Relaxed structures: TlInSSe

In TlInSSe, every In atom was replaced by Al or Ga. Each began in the structure of TlInSSe, and the atoms and the lattice relaxed within its symmetry.

TlGaSSe (P4/mmm), held on the lattice of TlInSSe, relaxed in PBE (VASP):
{"group": "P4/mmm", "cell": {"a": 4.183, "c": 5.841}, "sites": [["Ga", "1d", 0.5, 0.5, 0.5], ["S", "1c", 0.5, 0.5, 0], ["Se", "1b", 0, 0, 0.5], ["Tl", "1a", 0, 0, 0]]}
